Crystal record: InGa3Al3As7 (Cm)

This crystal was built from InGa3Al3P7 (Cm; itself made from GaP by substitution) by replacing P by As.

Method
We optimised the atoms and lattice with plane-wave PBEsol in VASP, keeping the symmetry. We then ran the hybrid HSE06@PBE (GPAW) on the result. For comparison we relaxed it with the machine-learned potential PET-OMAD-S.

Computing times, on virtual CPUs of a shared server
Method | k-points | One run
PBEsol (VASP) | 7×7×2 | not given
rSCAN (VASP) | 7×7×2 | not given
HSE06@PBE (GPAW) | 4×4×1 | 3.8 min on 4 CPUs
PET-OMAD-S | n/a | under 1 s on 1 CPU
One run is the wall time to compute the 14-atom cell from scratch, at fixed geometry with those k-points, plus any analysis of its bands, orbitals and charges, which differs between methods.

Structure
The crystal is monoclinic (Cm). Its primitive cell in extended XYZ format, in Å:
14
Lattice="6.7141 -2.0261 -0.0009 6.7141 2.0261 -0.0009 -1.2224 0 12.1035" pbc="T T T"
Al 10.95 0 5.22
Al 4.879 0 8.622
Al 8.561 0 10.395
As 4.731 0 3.912
As 8.56 0 5.769
As 12.204 0 7.346
As 2.46 0 9.13
As 6.116 0 10.75
As 11.033 0 0.422
As 1.275 0 1.998
Ga -1.212 0 12.016
Ga 3.695 0 1.684
Ga 1.214 0 7.01
In 7.312 0 3.466

Properties
Band gap (eV): PBEsol gives 0.78, HSE06@PBE gives 1.59
Formation energy (eV/atom): PBEsol gives −0.340, PET-OMAD-S gives −0.338
Volume per atom (Å³): PBEsol gives 23.52, PET-OMAD-S gives 23.53
Bulk modulus (GPa): PET-OMAD-S gives 63
Harmonic-mean electron mass (m_e): PBEsol gives 0.057
Harmonic-mean hole mass (m_e): PBEsol gives 0.14

In PBEsol the gap is direct; the valence edge is mainly As p; the conduction edge is mainly As s and Ga s. Local-orbital optB88-vdW in the program CP2K has no result, as it failed a test of convergence. The tight-binding model GFN1-xTB has no result, as it failed a test of convergence.

Stability
At 0 K, PET-OMAD-S finds no imaginary vibration in a supercell of 56 atoms.